Relaxed structures from a DFT study of Ru on Y's site in Y2O3 (Ia-3)

They can include metastable forms and reference structures, such as a clean host or a free molecule. Learned potentials proposed many of the starting structures, and made any amorphous part.

A periodic cell (O48RuY31, charge -1), relaxed in r2SCAN:
80
Lattice="0 0 -10.6087 0 10.6087 0 10.6087 0 0" pbc="T T T"
Y 8.007 2.251 -10.605
Y 2.626 2.973 -10.599
O 3.833 1.388 -9.565
O 6.808 3.918 -9.575
O 1.49 6.695 -9.581
O 9.127 9.236 -9.596
O 9.596 1.475 -9.242
O 1.046 3.834 -9.224
O 6.35 6.809 -9.239
O 4.255 9.128 -9.232
O 6.695 1.03 -9.119
O 3.928 4.264 -9.107
O 9.228 6.354 -9.129
O 1.369 9.596 -9.134
Y 0.006 8.008 -8.359
Y 5.32 2.651 -8.31
Y 2.972 0.012 -7.984
Y 2.3 5.321 -7.959
Y 7.616 5.306 -7.972
Y 8.356 10.603 -8.009
Y 0.011 2.627 -7.639
Y 5.299 7.968 -7.619
O 1.386 1.046 -6.778
O 9.236 4.258 -6.811
O 3.925 6.353 -6.797
O 6.689 9.57 -6.813
O 4.264 1.505 -6.681
O 6.353 3.813 -6.685
O 1.037 6.809 -6.692
O 9.575 9.115 -6.698
O 9.126 1.38 -6.355
O 6.794 6.682 -6.357
O 3.8 9.237 -6.353
O 1.502 3.929 -6.347
Y 5.303 0 -5.308
Y 10.607 -0.001 -5.308
Y 2.651 2.301 -5.291
Y 7.968 2.993 -5.309
Y 5.304 5.304 -5.307
Y 10.606 5.304 -5.307
Y 2.638 7.618 -5.304
Y 7.955 8.306 -5.321
O 6.806 1.371 -4.26
O 3.812 3.927 -4.258
O 9.104 6.678 -4.268
O 1.48 9.229 -4.258
O 1.031 1.492 -3.915
O 9.57 3.798 -3.921
O 4.254 6.796 -3.929
O 6.342 9.105 -3.933
O 3.918 1.038 -3.801
O 6.681 4.254 -3.816
O 1.37 6.351 -3.804
O 9.22 9.563 -3.835
Y 5.305 2.64 -2.994
Y 10.594 7.981 -2.976
Y 8.305 5.288 -2.656
Y 2.251 0.006 -2.603
Y 2.991 5.303 -2.642
Y 7.634 10.595 -2.629
Y 10.601 2.6 -2.254
Y 5.288 7.957 -2.305
O 9.236 1.013 -1.48
O 1.378 4.254 -1.486
O 6.677 6.343 -1.507
O 3.912 9.577 -1.495
O 6.353 1.483 -1.383
O 4.256 3.801 -1.374
O 9.561 6.774 -1.391
O 1.015 9.127 -1.374
O 1.476 1.369 -1.014
O 9.115 3.913 -1.034
O 3.799 6.691 -1.04
O 6.773 9.22 -1.048
Y 5.303 0.001 -0.004
Y 5.303 5.305 -0.002
Y 10.607 5.304 -0.003
Y 7.981 7.635 -0.016
Y 2.601 8.356 -0.007
Ru -0.001 10.606 -0.002

A periodic cell (O48RuY31, charge +1, atomic moments summing to 2 μB), relaxed in r2SCAN:
80
Lattice="0 0 -10.6087 0 10.6087 0 10.6087 0 0" pbc="T T T"
Y 7.981 2.264 -10.592
Y 2.643 2.985 -10.571
O 9.251 9.322 -9.726
O 3.838 1.385 -9.571
O 6.819 3.916 -9.57
O 1.491 6.721 -9.575
O 9.722 1.357 -9.324
O 1.288 9.72 -9.251
O 1.04 3.839 -9.226
O 6.356 6.817 -9.248
O 4.199 9.123 -9.238
O 6.721 1.036 -9.119
O 3.922 4.255 -9.115
O 9.234 6.409 -9.126
Y 5.323 2.659 -8.3
Y 0.02 7.982 -8.347
Y 2.983 0.041 -7.968
Y 2.309 5.324 -7.951
Y 7.619 5.319 -7.963
Y 8.344 10.588 -7.985
Y 0.039 2.644 -7.626
Y 5.288 7.96 -7.624
O 1.383 1.041 -6.772
O 9.244 4.252 -6.819
O 3.92 6.358 -6.792
O 6.691 9.568 -6.824
O 4.254 1.497 -6.687
O 6.357 3.82 -6.69
O 1.039 6.819 -6.694
O 9.572 9.116 -6.725
O 9.122 1.373 -6.412
O 1.495 3.923 -6.355
O 6.788 6.687 -6.361
O 3.79 9.245 -6.36
Y 5.303 0 -5.307
Y 10.607 -0.001 -5.306
Y 2.658 2.309 -5.287
Y 7.959 2.987 -5.322
Y 5.303 5.304 -5.307
Y 10.608 5.304 -5.306
Y 2.647 7.62 -5.292
Y 7.949 8.298 -5.328
O 6.816 1.363 -4.254
O 3.819 3.921 -4.253
O 9.111 6.685 -4.258
O 1.484 9.235 -4.203
O 1.034 1.492 -3.888
O 9.566 3.788 -3.919
O 4.249 6.788 -3.924
O 6.352 9.111 -3.926
O 3.915 1.04 -3.791
O 6.686 4.25 -3.823
O 1.362 6.356 -3.794
O 9.223 9.566 -3.841
Y 5.318 2.647 -2.99
Y 10.569 7.965 -2.986
Y 2.987 5.289 -2.651
Y 8.296 5.284 -2.662
Y 2.261 0.019 -2.629
Y 7.623 10.569 -2.646
Y 10.586 2.626 -2.267
Y 5.283 7.95 -2.313
O 1.372 4.199 -1.488
O 6.684 6.353 -1.5
O 3.885 9.573 -1.495
O 9.319 0.888 -1.362
O 6.407 1.486 -1.376
O 4.25 3.791 -1.366
O 9.566 6.77 -1.387
O 0.886 9.249 -1.29
O 9.115 3.888 -1.038
O 3.787 6.691 -1.043
O 6.769 9.224 -1.044
O 1.355 1.286 -0.886
Ru 0.001 0.001 -0.001
Y 5.303 -0.001 -0.003
Y 5.304 5.304 -0.002
Y 10.607 5.304 -0.003
Y 7.964 7.624 -0.042
Y 2.625 8.344 -0.024

A periodic cell (O48RuY31, charge +3, atomic moments summing to 1.9 μB), relaxed in r2SCAN:
80
Lattice="0 0 -10.6087 0 10.6087 0 10.6087 0 0" pbc="T T T"
Y 7.943 2.295 -10.592
Y 2.667 3.017 -10.549
O 9.298 9.374 -9.849
O 3.836 1.387 -9.578
O 6.824 3.915 -9.577
O 1.488 6.744 -9.572
O 9.813 1.315 -9.368
O 6.351 6.819 -9.252
O 1.25 9.835 -9.312
O 1.033 3.842 -9.222
O 4.173 9.123 -9.239
O 6.749 1.035 -9.126
O 3.922 4.256 -9.112
O 9.239 6.444 -9.121
Y 5.332 2.667 -8.294
Y 0.03 7.956 -8.329
Y 7.623 5.329 -7.957
Y 3.006 0.059 -7.937
Y 2.318 5.329 -7.945
Y 8.321 10.594 -7.943
Y 0.055 2.664 -7.605
Y 5.279 7.954 -7.623
O 1.387 1.037 -6.765
O 9.249 4.257 -6.819
O 3.912 6.361 -6.785
O 9.572 9.12 -6.757
O 6.695 9.576 -6.831
O 4.257 1.499 -6.693
O 6.361 3.826 -6.698
O 1.031 6.829 -6.703
O 9.119 1.374 -6.433
O 1.495 3.919 -6.354
O 6.782 6.692 -6.365
O 3.789 9.248 -6.353
Y 10.607 0 -5.307
Y 2.667 2.314 -5.278
Y 7.95 2.987 -5.331
Y 5.303 5.303 -5.308
Y 10.607 5.304 -5.308
Y 2.656 7.621 -5.281
Y 7.94 8.293 -5.335
Y 5.302 10.608 -5.308
O 6.815 1.359 -4.262
O 9.113 6.689 -4.259
O 3.823 3.916 -4.249
O 1.487 9.235 -4.181
O 1.035 1.487 -3.857
O 9.576 3.78 -3.91
O 4.247 6.781 -3.916
O 6.349 9.11 -3.922
O 3.912 1.032 -3.783
O 6.694 4.247 -3.829
O 1.356 6.35 -3.796
O 9.22 9.57 -3.848
Y 5.327 2.654 -2.991
Y 10.553 7.945 -3.008
Y 2.285 0.013 -2.67
Y 2.983 5.28 -2.656
Y 8.288 5.279 -2.668
Y 7.601 10.549 -2.676
Y 10.576 2.651 -2.285
Y 5.274 7.941 -2.321
O 1.367 4.164 -1.494
O 6.684 6.352 -1.502
O 3.858 9.572 -1.488
O 6.433 1.485 -1.377
O 4.254 3.789 -1.362
O 9.573 6.767 -1.392
O 9.356 0.773 -1.3
O 0.792 9.297 -1.241
O 9.119 3.864 -1.041
O 3.783 6.692 -1.036
O 6.77 9.221 -1.036
O 1.308 1.235 -0.763
Y 7.939 7.592 -0.066
Y 5.303 0 -0.003
Ru 10.607 0.002 0
Y 0 5.305 -0.003
Y 5.304 5.303 -0.003
Y 2.662 8.312 -0.023

A periodic cell (O48RuY31, charge -3, atomic moments summing to 1.9 μB), relaxed in r2SCAN:
80
Lattice="0 0 -10.6087 0 10.6087 0 10.6087 0 0" pbc="T T T"
Y 7.94 7.604 -10.597
Y 2.629 8.32 -10.599
Y 5.344 10.598 -10.606
Y 2.552 2.924 -10.486
Ru 0.632 0.68 -9.959
O 3.967 1.42 -9.598
O 6.794 3.921 -9.587
O 1.486 6.711 -9.565
O 8.876 9.076 -9.355
O 9.444 1.597 -9.201
O 1.008 3.978 -9.18
O 6.31 6.773 -9.231
O 4.285 9.155 -9.222
O 6.706 1.044 -9.122
O 3.921 4.265 -9.078
O 9.216 6.297 -9.135
O 1.404 9.462 -9.031
Y 5.341 2.651 -8.316
Y 10.55 7.997 -8.33
Y 2.922 0.118 -8.053
Y 8.319 0.011 -7.979
Y 2.293 5.346 -7.957
Y 7.621 5.284 -7.97
Y 0.119 2.56 -7.682
Y 5.299 7.99 -7.619
O 9.226 4.264 -6.797
O 3.938 6.361 -6.79
O 6.682 9.583 -6.791
O 4.267 1.529 -6.687
O 6.362 3.816 -6.673
O 1.022 6.798 -6.689
O 1.423 1.01 -6.638
O 9.583 9.119 -6.63
O 6.796 6.684 -6.356
O 9.153 1.388 -6.324
O 1.53 3.923 -6.341
O 3.808 9.229 -6.348
Y 10.596 0.004 -5.264
Y 2.652 2.292 -5.267
Y 7.992 2.991 -5.305
Y 5.308 5.306 -5.301
Y 10.604 5.281 -5.334
Y 2.638 7.62 -5.326
Y 7.957 8.304 -5.312
Y 5.274 10.604 -5.33
O 6.773 1.376 -4.299
O 9.092 6.653 -4.292
O 1.469 9.213 -4.32
O 3.817 3.936 -4.247
O 6.317 9.09 -3.955
O 1.045 1.487 -3.901
O 9.588 3.817 -3.923
O 4.252 6.795 -3.924
O 3.924 1.021 -3.814
O 6.686 4.254 -3.812
O 1.378 6.309 -3.835
O 9.204 9.531 -3.795
Y 5.285 2.639 -2.988
Y 0.012 7.94 -3.005
Y 7.604 0.011 -2.669
Y 8.307 5.296 -2.651
Y 2.991 5.299 -2.616
Y 2.287 10.543 -2.626
Y 0.014 2.623 -2.284
Y 5.299 7.953 -2.304
O 9.074 1.253 -1.731
O 1.388 4.279 -1.451
O 6.654 6.315 -1.516
O 1.259 8.874 -1.539
O 3.983 9.581 -1.491
O 6.293 1.472 -1.394
O 4.262 3.808 -1.381
O 9.533 6.815 -1.403
O 1.609 1.392 -1.158
O 6.813 9.205 -1.077
O 9.119 3.98 -1.024
O 3.818 6.681 -1.025
Y 7.986 2.285 -0.064
Y 0.003 5.345 -0.01
Y 5.278 5.273 -0.005

A periodic cell (O48RuY31, charge -2, atomic moments summing to 1 μB), relaxed in r2SCAN:
80
Lattice="0 0 -10.6087 0 10.6087 0 10.6087 0 0" pbc="T T T"
Ru 10.605 0.023 -10.585
Y 2.611 2.956 -10.599
O 3.817 1.388 -9.56
O 6.773 3.936 -9.569
O 1.494 6.678 -9.576
O 9.078 9.253 -9.548
O 1.045 3.838 -9.219
O 6.354 6.808 -9.24
O 4.286 9.133 -9.219
O 6.637 1.029 -9.113
O 9.33 1.758 -9.062
O 3.918 4.265 -9.112
O 9.229 6.352 -9.132
O 1.408 9.552 -9.138
Y 10.607 8.033 -8.371
Y 5.299 2.651 -8.306
Y 2.962 0.009 -7.995
Y 8.342 0.053 -8.009
Y 2.295 5.318 -7.963
Y 7.617 5.3 -7.973
Y 0.001 2.649 -7.613
Y 5.316 7.977 -7.619
O 1.386 1.046 -6.778
O 9.225 4.28 -6.782
O 3.932 6.351 -6.807
O 6.692 9.583 -6.802
O 4.258 1.506 -6.674
O 6.348 3.812 -6.681
O 1.031 6.812 -6.705
O 9.575 9.128 -6.701
O 6.797 6.683 -6.356
O 3.813 9.233 -6.358
O 9.129 1.386 -6.286
O 1.515 3.942 -6.33
Y 5.301 -0.001 -5.306
Y 10.605 0.001 -5.307
Y 2.641 2.29 -5.283
Y 7.969 2.995 -5.291
Y 5.301 5.303 -5.307
Y 10.606 5.3 -5.311
Y 2.637 7.614 -5.322
Y 7.965 8.317 -5.33
O 6.794 1.375 -4.257
O 3.806 3.927 -4.255
O 9.091 6.662 -4.287
O 1.472 9.224 -4.338
O 1.03 1.477 -3.91
O 9.575 3.794 -3.909
O 4.257 6.797 -3.931
O 6.349 9.103 -3.939
O 3.912 1.025 -3.81
O 6.672 4.258 -3.805
O 1.379 6.322 -3.842
O 9.22 9.56 -3.83
Y 5.288 2.631 -2.995
Y 0.001 7.951 -3.007
Y 8.311 5.288 -2.652
Y 2.987 5.312 -2.639
Y 2.266 10.549 -2.605
Y 7.642 10.604 -2.619
Y 5.306 7.959 -2.306
Y -0.001 2.575 -2.241
O 1.3 8.825 -1.573
O 9.195 1.06 -1.476
O 1.377 4.257 -1.483
O 6.689 6.343 -1.503
O 3.977 9.586 -1.496
O 6.32 1.479 -1.393
O 4.249 3.799 -1.375
O 9.557 6.776 -1.397
O 1.529 1.351 -1.065
O 6.792 9.222 -1.053
O 9.113 3.933 -1.035
O 3.838 6.673 -1.04
Y 5.304 0.002 -0.001
Y 7.965 2.296 0
Y 0 5.308 -0.005
Y 5.303 5.302 -0.003
Y 7.991 7.65 -0.012
Y 2.643 8.31 -0.007

A periodic cell (O48RuY31, charge -2, atomic moments summing to 2.9 μB), relaxed in r2SCAN:
80
Lattice="0 0 -10.6087 0 10.6087 0 10.6087 0 0" pbc="T T T"
Y 7.948 7.613 -10.594
Y 5.326 10.598 -10.601
Y 2.598 2.961 -10.549
Ru 0.503 0.601 -10.056
O 3.875 1.388 -9.562
O 6.79 3.92 -9.581
O 1.488 6.707 -9.563
O 8.895 9.095 -9.36
O 9.479 1.599 -9.217
O 1.025 3.901 -9.199
O 6.322 6.771 -9.228
O 4.283 9.135 -9.211
O 6.692 1.051 -9.122
O 3.92 4.263 -9.093
O 9.229 6.303 -9.122
O 1.417 9.53 -9.081
Y 5.323 2.651 -8.312
Y 10.561 8.003 -8.341
Y 2.984 0.044 -7.968
Y 8.298 0.003 -7.97
Y 2.292 5.335 -7.96
Y 7.62 5.285 -7.97
Y 0.068 2.609 -7.62
Y 5.314 7.97 -7.614
O 9.234 4.251 -6.8
O 3.934 6.354 -6.795
O 6.683 9.578 -6.786
O 1.414 1.028 -6.697
O 4.272 1.509 -6.678
O 6.357 3.809 -6.676
O 1.026 6.806 -6.697
O 9.588 9.123 -6.643
O 6.803 6.678 -6.351
O 9.145 1.391 -6.333
O 1.515 3.925 -6.342
O 3.813 9.229 -6.348
Y 10.601 0.002 -5.277
Y 2.655 2.295 -5.273
Y 7.978 2.992 -5.297
Y 5.308 5.304 -5.3
Y 10.603 5.302 -5.326
Y 2.638 7.611 -5.319
Y 7.967 8.304 -5.308
Y 5.295 10.602 -5.304
O 6.782 1.375 -4.283
O 9.1 6.663 -4.283
O 1.476 9.219 -4.32
O 3.814 3.933 -4.249
O 1.046 1.488 -3.919
O 9.582 3.823 -3.929
O 4.256 6.797 -3.927
O 6.334 9.093 -3.945
O 3.925 1.026 -3.814
O 6.683 4.254 -3.808
O 1.378 6.32 -3.833
O 9.218 9.545 -3.799
Y 5.286 2.639 -2.99
Y 0.014 7.952 -2.989
Y 7.62 0.009 -2.651
Y 2.991 5.307 -2.628
Y 8.307 5.304 -2.648
Y 2.291 10.548 -2.633
Y 0.008 2.633 -2.306
Y 5.307 7.956 -2.304
O 9.098 1.243 -1.693
O 1.387 4.28 -1.462
O 6.662 6.323 -1.51
O 1.243 8.912 -1.514
O 3.979 9.58 -1.489
O 6.289 1.478 -1.384
O 4.254 3.804 -1.375
O 9.543 6.81 -1.39
O 1.607 1.403 -1.156
O 6.806 9.215 -1.06
O 9.118 3.975 -1.025
O 3.823 6.678 -1.032
Y 7.966 2.296 -0.067
Y 0.002 5.332 -0.006
Y 5.29 5.284 -0.003
Y 2.644 8.308 -0.008

A periodic cell (O48RuY31, atomic moments summing to 1 μB), relaxed in r2SCAN:
80
Lattice="0 0 -10.6087 0 10.6087 0 10.6087 0 0" pbc="T T T"
Y 7.994 2.257 -10.588
Y 2.631 2.973 -10.586
O 9.214 9.303 -9.7
O 3.832 1.382 -9.573
O 6.811 3.92 -9.571
O 1.492 6.709 -9.582
O 9.631 1.441 -9.265
O 6.357 6.813 -9.251
O 1.044 3.837 -9.23
O 4.221 9.126 -9.241
O 1.317 9.683 -9.234
O 6.699 1.03 -9.119
O 3.923 4.255 -9.12
O 9.235 6.392 -9.131
Y 0.02 8 -8.369
Y 5.319 2.653 -8.308
Y 2.976 0.025 -7.982
Y 2.304 5.318 -7.96
Y 7.621 5.313 -7.97
Y 8.356 10.605 -8.006
Y 0.02 2.632 -7.64
Y 5.294 7.965 -7.63
O 1.384 1.042 -6.779
O 9.239 4.252 -6.818
O 3.924 6.354 -6.802
O 6.69 9.566 -6.824
O 4.254 1.495 -6.691
O 6.356 3.815 -6.692
O 1.037 6.816 -6.703
O 9.575 9.116 -6.729
O 9.124 1.373 -6.38
O 1.501 3.926 -6.354
O 6.79 6.683 -6.365
O 3.794 9.239 -6.366
Y 2.652 2.301 -5.29
Y 7.964 2.985 -5.319
Y -0.001 5.3 -5.311
Y 5.304 5.301 -5.313
Y 2.643 7.616 -5.307
Y 7.957 8.3 -5.334
Y 0 10.605 -5.312
Y 5.304 10.605 -5.313
O 6.814 1.362 -4.258
O 3.818 3.919 -4.259
O 9.105 6.673 -4.271
O 1.483 9.229 -4.246
O 1.033 1.485 -3.894
O 9.569 3.783 -3.921
O 4.251 6.787 -3.933
O 6.354 9.107 -3.934
O 3.918 1.035 -3.801
O 6.683 4.248 -3.822
O 1.367 6.351 -3.806
O 9.224 9.561 -3.846
Y 5.313 2.636 -2.994
Y 10.587 7.971 -2.984
Y 2.986 5.288 -2.654
Y 8.304 5.282 -2.663
Y 2.252 10.605 -2.618
Y 7.633 10.577 -2.642
Y 10.588 2.602 -2.255
Y 5.291 7.949 -2.317
O 1.373 4.21 -1.492
O 6.685 6.347 -1.506
O 3.91 9.572 -1.504
O 9.29 0.92 -1.39
O 6.388 1.478 -1.383
O 4.249 3.789 -1.374
O 9.562 6.765 -1.393
O 0.98 9.158 -1.358
O 3.796 6.683 -1.054
O 6.776 9.219 -1.051
O 9.115 3.892 -1.041
O 1.395 1.299 -0.924
Ru 0.001 0 -0.005
Y 5.304 5.301 -0.008
Y 10.607 5.3 -0.007
Y 7.976 7.629 -0.037
Y 2.615 8.343 -0.035
Y 5.304 10.605 -0.008

A periodic cell (O48RuY31, charge +2, atomic moments summing to 2.9 μB), relaxed in r2SCAN:
80
Lattice="0 0 -10.6087 0 10.6087 0 10.6087 0 0" pbc="T T T"
Y 7.963 2.273 -10.594
Y 2.659 3 -10.557
O 9.282 9.346 -9.79
O 3.844 1.388 -9.571
O 6.823 3.913 -9.575
O 1.489 6.737 -9.574
O 9.79 1.325 -9.35
O 6.355 6.816 -9.251
O 1.264 9.783 -9.281
O 1.038 3.843 -9.223
O 4.184 9.123 -9.238
O 6.739 1.036 -9.123
O 3.922 4.256 -9.114
O 9.235 6.425 -9.126
Y 5.33 2.664 -8.296
Y 0.019 7.964 -8.338
Y 2.998 0.054 -7.952
Y 7.621 5.321 -7.96
Y 8.335 10.589 -7.967
Y 2.314 5.33 -7.947
Y 0.054 2.66 -7.61
Y 5.286 7.956 -7.625
O 1.387 1.041 -6.766
O 9.248 4.252 -6.818
O 3.918 6.361 -6.789
O 6.695 9.572 -6.829
O 4.256 1.498 -6.688
O 6.361 3.823 -6.692
O 1.035 6.824 -6.698
O 9.57 9.119 -6.742
O 9.122 1.372 -6.428
O 1.496 3.923 -6.354
O 6.785 6.689 -6.365
O 3.792 9.248 -6.359
Y -0.001 -0.001 -5.307
Y 5.304 0 -5.307
Y 2.663 2.314 -5.28
Y 7.955 2.986 -5.325
Y -0.001 5.304 -5.306
Y 5.303 5.304 -5.307
Y 2.651 7.622 -5.29
Y 7.943 8.293 -5.333
O 6.815 1.36 -4.255
O 9.111 6.685 -4.26
O 3.822 3.919 -4.25
O 1.485 9.236 -4.186
O 1.036 1.489 -3.872
O 9.57 3.783 -3.916
O 4.245 6.786 -3.922
O 6.351 9.111 -3.926
O 3.911 1.035 -3.786
O 6.688 4.247 -3.825
O 1.358 6.357 -3.795
O 9.219 9.568 -3.848
Y 5.32 2.652 -2.989
Y 10.552 7.949 -3.004
Y 2.985 5.286 -2.655
Y 8.292 5.279 -2.667
Y 7.608 10.554 -2.662
Y 2.272 0.02 -2.646
Y 10.587 2.644 -2.276
Y 5.277 7.944 -2.318
O 1.371 4.183 -1.487
O 6.684 6.352 -1.5
O 3.867 9.571 -1.492
O 6.422 1.486 -1.375
O 4.251 3.793 -1.363
O 9.568 6.765 -1.391
O 9.343 0.825 -1.331
O 0.818 9.282 -1.263
O 9.117 3.871 -1.04
O 3.782 6.695 -1.039
O 6.762 9.22 -1.043
O 1.324 1.261 -0.822
Y 7.948 7.608 -0.058
Ru -0.001 -0.001 -0.001
Y 5.303 0 -0.003
Y 5.303 5.304 -0.002
Y 10.607 5.304 -0.002
Y 2.643 8.335 -0.019

A periodic cell (O48RuY31, charge +5), relaxed in r2SCAN:
80
Lattice="0 0 -10.6087 0 10.6087 0 10.6087 0 0" pbc="T T T"
Y 7.917 2.319 -10.592
Y 2.688 3.034 -10.546
O 9.323 9.398 -9.901
O 3.83 1.386 -9.583
O 6.819 3.91 -9.581
O 1.482 6.761 -9.571
O 9.894 1.288 -9.397
O 6.344 6.812 -9.252
O 1.211 9.896 -9.319
O 1.029 3.832 -9.226
O 4.161 9.119 -9.241
O 6.76 1.041 -9.129
O 3.919 4.259 -9.111
O 9.236 6.448 -9.122
Y 5.328 2.671 -8.286
Y 0.019 7.917 -8.292
Y 7.624 5.334 -7.95
Y 3.032 0.064 -7.923
Y 2.323 5.332 -7.939
Y 8.288 10.587 -7.921
Y 0.066 2.689 -7.58
Y 5.272 7.947 -7.627
O 1.386 1.029 -6.778
O 9.249 4.261 -6.818
O 3.909 6.36 -6.784
O 9.566 9.125 -6.764
O 6.695 9.577 -6.826
O 4.257 1.498 -6.691
O 6.358 3.826 -6.701
O 1.031 6.824 -6.7
O 9.12 1.37 -6.453
O 1.498 3.92 -6.352
O 6.78 6.696 -6.362
O 3.793 9.249 -6.348
Y 5.303 0 -5.306
Y 2.672 2.325 -5.28
Y 7.946 2.984 -5.339
Y 5.302 5.303 -5.307
Y 10.607 5.305 -5.308
Y 2.66 7.624 -5.275
Y 7.935 8.283 -5.336
Y 10.607 10.608 -5.306
O 6.813 1.359 -4.267
O 3.824 3.911 -4.251
O 9.109 6.69 -4.261
O 1.487 9.237 -4.163
O 9.576 3.785 -3.915
O 4.249 6.782 -3.914
O 6.349 9.108 -3.923
O 3.908 1.03 -3.787
O 1.042 1.483 -3.85
O 6.697 4.248 -3.83
O 1.357 6.345 -3.796
O 9.22 9.578 -3.833
Y 5.333 2.66 -2.99
Y 10.544 7.919 -3.033
Y 2.315 0.016 -2.692
Y 2.985 5.275 -2.663
Y 8.283 5.276 -2.675
Y 7.574 10.545 -2.693
Y 10.586 2.69 -2.321
Y 5.276 7.937 -2.326
O 1.37 4.16 -1.494
O 6.688 6.349 -1.502
O 3.847 9.568 -1.486
O 6.446 1.49 -1.374
O 4.261 3.793 -1.363
O 9.575 6.777 -1.389
O 9.396 0.708 -1.288
O 0.712 9.321 -1.212
O 9.124 3.848 -1.044
O 3.785 6.699 -1.033
O 6.779 9.223 -1.033
O 1.288 1.215 -0.712
Y 7.917 7.576 -0.066
Ru 0.004 0.003 0.001
Y 5.303 -0.001 -0.003
Y 5.301 5.304 -0.004
Y 10.608 5.304 -0.004
Y 2.688 8.291 -0.023

A periodic cell (O48RuY31, charge +4, atomic moments summing to 1 μB), relaxed in r2SCAN:
80
Lattice="0 0 -10.6087 0 10.6087 0 10.6087 0 0" pbc="T T T"
Y 7.925 2.307 -10.593
Y 2.683 3.021 -10.542
O 9.313 9.386 -9.873
O 3.84 1.386 -9.576
O 6.823 3.909 -9.577
O 1.485 6.756 -9.571
O 9.863 1.297 -9.385
O 6.352 6.812 -9.254
O 1.223 9.866 -9.314
O 1.035 3.842 -9.224
O 4.163 9.122 -9.24
O 6.754 1.04 -9.126
O 3.922 4.257 -9.113
O 9.237 6.444 -9.125
Y 5.33 2.671 -8.285
Y 0.017 7.925 -8.304
Y 7.624 5.33 -7.95
Y 3.018 0.068 -7.927
Y 2.324 5.331 -7.94
Y 8.3 10.593 -7.927
Y 0.067 2.684 -7.591
Y 5.277 7.948 -7.628
O 1.386 1.036 -6.768
O 9.25 4.256 -6.814
O 3.912 6.364 -6.785
O 9.566 9.123 -6.761
O 6.698 9.575 -6.827
O 4.256 1.499 -6.688
O 6.363 3.827 -6.698
O 1.032 6.824 -6.702
O 9.121 1.37 -6.445
O 1.498 3.923 -6.353
O 6.78 6.695 -6.367
O 3.796 9.251 -6.355
Y -0.001 -0.001 -5.307
Y 5.304 0 -5.307
Y 2.669 2.325 -5.279
Y 7.947 2.983 -5.333
Y 5.303 5.304 -5.307
Y 10.608 5.304 -5.306
Y 2.659 7.625 -5.281
Y 7.937 8.283 -5.334
O 6.811 1.357 -4.258
O 9.108 6.685 -4.261
O 3.826 3.913 -4.247
O 1.486 9.237 -4.168
O 1.039 1.485 -3.853
O 9.574 3.783 -3.912
O 4.243 6.781 -3.916
O 6.35 9.11 -3.926
O 3.909 1.033 -3.787
O 6.694 4.244 -3.83
O 1.356 6.353 -3.799
O 9.22 9.572 -3.846
Y 5.329 2.66 -2.985
Y 10.539 7.925 -3.022
Y 2.306 0.016 -2.686
Y 2.982 5.278 -2.664
Y 8.282 5.277 -2.674
Y 7.588 10.54 -2.687
Y 10.589 2.683 -2.31
Y 5.276 7.937 -2.328
O 1.369 4.164 -1.489
O 6.684 6.351 -1.501
O 3.852 9.567 -1.489
O 6.443 1.486 -1.373
O 4.255 3.797 -1.36
O 9.571 6.766 -1.39
O 9.384 0.743 -1.298
O 0.744 9.312 -1.228
O 9.121 3.852 -1.044
O 3.783 6.698 -1.037
O 6.767 9.222 -1.038
O 1.294 1.223 -0.739
Y 7.924 7.588 -0.072
Ru -0.001 0.001 -0.002
Y 5.303 -0.001 -0.003
Y 5.304 5.304 -0.002
Y 10.607 5.304 -0.002
Y 2.682 8.301 -0.02

A periodic cell (O48RuY31, charge -5, atomic moments summing to 1.6 μB), relaxed in r2SCAN:
80
Lattice="0 0 -10.6087 0 10.6087 0 10.6087 0 0" pbc="T T T"
Y 5.278 5.247 -10.592
Y 7.944 7.589 -10.583
Y 2.626 8.306 -10.594
Y 2.508 2.933 -10.463
Ru 0.38 1.196 -10.273
O 3.937 1.4 -9.592
O 6.795 3.884 -9.575
O 1.484 6.67 -9.611
O 8.873 9.068 -9.334
O 6.304 6.753 -9.22
O 4.317 9.145 -9.24
O 6.684 1.006 -9.117
O 9.362 1.643 -9.085
O 1 4.056 -9.09
O 9.207 6.278 -9.14
O 3.924 4.25 -9.047
O 1.51 9.301 -8.902
Y 5.34 2.631 -8.311
Y 10.554 7.984 -8.31
Y 2.881 0.091 -8.073
Y 7.625 5.253 -7.975
Y 2.319 5.367 -7.952
Y 8.309 10.594 -7.951
Y 0.122 2.582 -7.665
Y 5.313 7.992 -7.631
O 9.24 4.251 -6.792
O 3.974 6.39 -6.766
O 6.678 9.57 -6.774
O 1.404 1.007 -6.663
O 4.246 1.543 -6.696
O 6.374 3.814 -6.652
O 1.039 6.783 -6.694
O 9.563 9.091 -6.603
O 6.832 6.684 -6.444
O 3.797 9.252 -6.371
O 9.14 1.366 -6.284
O 1.568 3.924 -6.326
Y 5.268 0.02 -5.357
Y 2.654 2.3 -5.267
Y 8.004 2.982 -5.281
Y 0.028 5.26 -5.323
Y 2.638 7.625 -5.34
Y 10.573 10.597 -5.258
Y 5.409 5.398 -5.204
Y 7.885 8.232 -5.22
O 9.223 6.665 -4.35
O 6.758 1.38 -4.316
O 1.46 9.204 -4.333
O 3.834 3.947 -4.235
O 6.248 9.198 -3.96
O 1.048 1.474 -3.917
O 9.591 3.836 -3.922
O 4.171 6.824 -3.914
O 3.923 1.025 -3.837
O 6.692 4.164 -3.781
O 1.395 6.305 -3.837
O 9.188 9.51 -3.778
Y 5.272 2.631 -2.979
Y 0.024 7.93 -3.003
Y 7.569 0.003 -2.687
Y 8.248 5.385 -2.727
Y 2.339 10.504 -2.651
Y 2.996 5.306 -2.606
Y 5.391 7.87 -2.354
Y 0.038 2.615 -2.238
O 9.041 1.258 -1.82
O 1.392 4.314 -1.455
O 1.276 8.871 -1.542
O 4.02 9.54 -1.524
O 6.292 1.462 -1.393
O 4.267 3.808 -1.378
O 6.667 6.262 -1.391
O 9.533 6.831 -1.406
O 1.755 1.362 -1.226
O 9.024 4.035 -1.074
O 6.83 9.188 -1.079
O 3.846 6.668 -1.016
Y 8.035 2.287 -0.094
Y 10.579 5.292 -0.007
Y 5.33 10.587 -0.016
